Relaxed structures: InAl7As7Sb

In InAl7As7Sb, one As atom in 21 (site 1 of 7) was replaced by P or Sn. All runs used one cell of 48 atoms, in which the atoms and the lattice relaxed.

P substituting for As (site 1 of 7) in InAl7As7Sb (Cm), 1 in 21, relaxed in r2SCAN:
48
Lattice="-6.7582 6.1349 0.005 6.7582 6.1349 -0.005 2.4679 0 -13.973" pbc="T T T"
Al 2.502 4.14 -13.815
Al -4.281 6.135 -13.84
Al 2.502 8.13 -13.815
As 3.107 2.056 -12.601
P 3.107 6.135 -12.596
As 3.107 10.214 -12.601
Al -1.208 4.092 -12.169
Al 5.49 6.135 -12.183
Al -1.208 8.178 -12.169
As 6.148 4.098 -10.929
As -0.582 6.135 -10.922
As 6.148 8.172 -10.929
Al 1.839 2.039 -10.489
Al 1.875 6.135 -10.534
Al 1.839 10.231 -10.489
As 2.45 4.094 -9.243
As -4.302 6.135 -9.22
As 2.45 8.176 -9.243
Al 4.893 4.088 -8.811
Al -1.853 6.135 -8.807
Al 4.893 8.182 -8.811
As -1.242 4.09 -7.553
As 5.515 6.135 -7.561
As -1.242 8.18 -7.553
Al 1.188 4.094 -7.117
Al 7.944 6.135 -7.11
Al 1.188 8.176 -7.117
As 1.822 2.05 -5.885
As 1.825 6.135 -5.887
As 1.822 10.22 -5.885
Al -2.531 4.093 -5.463
Al 4.23 6.135 -5.468
Al -2.531 8.177 -5.463
Sb 4.781 4.088 -3.948
Sb -1.972 6.135 -3.939
Sb 4.781 8.182 -3.948
In 0.751 2.054 -3.467
In 0.762 6.135 -3.471
In 0.751 10.216 -3.467
As 1.315 4.096 -1.934
As -5.454 6.135 -1.947
As 1.315 8.174 -1.934
Al 3.707 4.086 -1.534
Al -3.063 6.135 -1.53
Al 3.707 8.184 -1.534
As -2.392 4.098 -0.301
As 4.338 6.135 -0.303
As -2.392 8.172 -0.301

P substituting for As (site 1 of 7) in InAl7As7Sb (Cm), 1 in 21, relaxed in PBEsol:
48
Lattice="-6.7487 6.1303 0.0074 6.7487 6.1303 -0.0074 2.4694 0 -13.9425" pbc="T T T"
Al 2.503 4.139 -13.784
Al -4.272 6.13 -13.808
Al 2.503 8.122 -13.784
As 3.108 2.055 -12.577
P 3.108 6.13 -12.57
As 3.108 10.206 -12.577
Al 5.483 6.13 -12.158
Al -1.203 4.089 -12.141
Al -1.203 8.172 -12.141
As 6.143 4.096 -10.909
As -0.575 6.13 -10.899
As 6.143 8.165 -10.909
Al 1.839 2.037 -10.466
Al 1.877 6.13 -10.513
Al 1.839 10.224 -10.466
As 2.449 4.091 -9.223
As -4.292 6.13 -9.196
As 2.449 8.17 -9.223
Al 4.887 4.084 -8.793
Al -1.846 6.13 -8.787
Al 4.887 8.177 -8.793
As -1.236 4.087 -7.537
As 5.511 6.13 -7.549
As -1.236 8.174 -7.537
Al 1.189 4.091 -7.098
Al 7.935 6.13 -7.093
Al 1.189 8.17 -7.098
As 1.82 2.048 -5.866
As 1.824 6.13 -5.869
As 1.82 10.212 -5.866
Al 4.23 6.13 -5.457
Al -2.522 4.091 -5.448
Al -2.522 8.17 -5.448
Sb 4.777 4.085 -3.94
Sb -1.965 6.13 -3.926
Sb 4.777 8.176 -3.94
In 0.751 2.053 -3.46
In 0.764 6.13 -3.463
In 0.751 10.208 -3.46
As 1.311 4.093 -1.935
As -5.45 6.13 -1.947
As 1.311 8.168 -1.935
Al 3.704 4.083 -1.532
Al -3.059 6.13 -1.526
Al 3.704 8.178 -1.532
As -2.388 4.095 -0.3
As 4.33 6.13 -0.304
As -2.388 8.165 -0.3

Sn substituting for As (site 1 of 7) in InAl7As7Sb (Cm), 1 in 21, relaxed in r2SCAN:
48
Lattice="-6.8204 6.1151 -0.0064 6.8204 6.1151 0.0064 2.467 0 -14.1163" pbc="T T T"
Al 2.419 4 -14.095
Al 2.419 8.23 -14.095
Al -4.312 6.115 -14.011
As 3.128 2.043 -12.718
Sn 3.156 6.115 -12.694
As 3.128 10.187 -12.718
Al -1.228 4.069 -12.286
Al 5.719 6.115 -12.267
Al -1.228 8.161 -12.286
As 6.262 4.054 -10.99
As -0.661 6.115 -10.995
As 6.262 8.176 -10.99
Al 1.875 2.07 -10.568
Al 1.875 10.16 -10.568
Al 1.786 6.115 -10.492
As 2.48 4.072 -9.251
As -4.362 6.115 -9.326
As 2.48 8.158 -9.251
Al 4.943 4.082 -8.891
Al -1.92 6.115 -8.886
Al 4.943 8.148 -8.891
As -1.258 4.076 -7.622
As 5.569 6.115 -7.614
As -1.258 8.154 -7.622
Al 1.185 4.064 -7.163
Al 8.01 6.115 -7.197
Al 1.185 8.166 -7.163
As 1.836 2.021 -5.946
As 1.828 6.115 -5.938
As 1.836 10.209 -5.946
Al -2.573 4.07 -5.544
Al 4.241 6.115 -5.543
Al -2.573 8.16 -5.544
Sb 4.814 4.084 -3.965
Sb -2.009 6.115 -3.989
Sb 4.814 8.147 -3.965
In 0.743 2.008 -3.555
In 0.743 10.223 -3.555
In 0.727 6.115 -3.538
As 1.293 4.055 -2.022
As -5.489 6.115 -1.979
As 1.293 8.175 -2.022
Al 3.684 4.099 -1.554
Al -3.095 6.115 -1.566
Al 3.684 8.131 -1.554
As -2.481 4.052 -0.336
As 4.443 6.115 -0.324
As -2.481 8.178 -0.336

Sn substituting for As (site 1 of 7) in InAl7As7Sb (Cm), 1 in 21, relaxed in PBEsol:
48
Lattice="-6.8122 6.1042 -0.0054 6.8122 6.1042 0.0054 2.4661 0 -14.0879" pbc="T T T"
Al 2.416 3.996 -14.062
Al 2.416 8.213 -14.062
Al -4.302 6.104 -13.979
As 3.127 2.041 -12.695
Sn 3.157 6.104 -12.675
As 3.127 10.168 -12.695
Al -1.227 4.062 -12.262
Al -1.227 8.147 -12.262
Al 5.716 6.104 -12.243
As 6.258 4.047 -10.969
As -0.659 6.104 -10.972
As 6.258 8.162 -10.969
Al 1.876 2.069 -10.548
Al 1.784 6.104 -10.475
Al 1.876 10.139 -10.548
As -4.357 6.104 -9.309
As 2.481 4.069 -9.231
As 2.481 8.139 -9.231
Al 4.939 4.077 -8.875
Al -1.92 6.104 -8.868
Al 4.939 8.131 -8.875
As -1.253 4.068 -7.61
As 5.567 6.104 -7.599
As -1.253 8.14 -7.61
Al 8.003 6.104 -7.184
Al 1.185 4.057 -7.147
Al 1.185 8.152 -7.147
As 1.834 2.018 -5.93
As 1.826 6.104 -5.92
As 1.834 10.191 -5.93
Al -2.566 4.059 -5.534
Al 4.239 6.104 -5.531
Al -2.566 8.149 -5.534
Sb 4.812 4.077 -3.95
Sb -2.005 6.104 -3.98
Sb 4.812 8.131 -3.95
In 0.744 2.002 -3.549
In 0.724 6.104 -3.532
In 0.744 10.206 -3.549
As 1.283 4.047 -2.023
As -5.482 6.104 -1.978
As 1.283 8.161 -2.023
Al -3.089 6.104 -1.562
Al 3.673 4.093 -1.549
Al 3.673 8.115 -1.549
As -2.48 4.043 -0.334
As 4.44 6.104 -0.324
As -2.48 8.165 -0.334
